Relaxed structures: Sn2ZnTe3

In Sn2ZnTe3, every Te atom was replaced by S or Se. Each began in the structure of Sn2ZnTe3, and the atoms and the lattice relaxed within its symmetry.

Sn2ZnTe3 (P-3m1), unstable to distortion according to a learned potential, relaxed in r2SCAN (VASP):
{"group": "P-3m1", "cell": {"a": 4.35, "c": 10.677}, "sites": [["Sn", "2d", "1/3", "2/3", 0.3228], ["Te", "1b", 0, 0, 0.5], ["Te", "2d", "1/3", "2/3", 0.8565], ["Zn", "1a", 0, 0, 0]]}

Sn2ZnS3 (P-3m1), unstable to distortion according to a learned potential, relaxed in PBE (Quantum ESPRESSO):
{"group": "P-3m1", "cell": {"a": 3.954, "c": 9.77}, "sites": [["S", "1b", 0, 0, 0.5], ["S", "2d", "1/3", "2/3", 0.8628], ["Sn", "2d", "1/3", "2/3", 0.3198], ["Zn", "1a", 0, 0, 0]]}

Sn2ZnSe3 (P-3m1), unstable to distortion according to a learned potential, relaxed in r2SCAN (VASP):
{"group": "P-3m1", "cell": {"a": 4.087, "c": 10.091}, "sites": [["Se", "1b", 0, 0, 0.5], ["Se", "2d", "1/3", "2/3", 0.861], ["Sn", "2d", "1/3", "2/3", 0.321], ["Zn", "1a", 0, 0, 0]]}
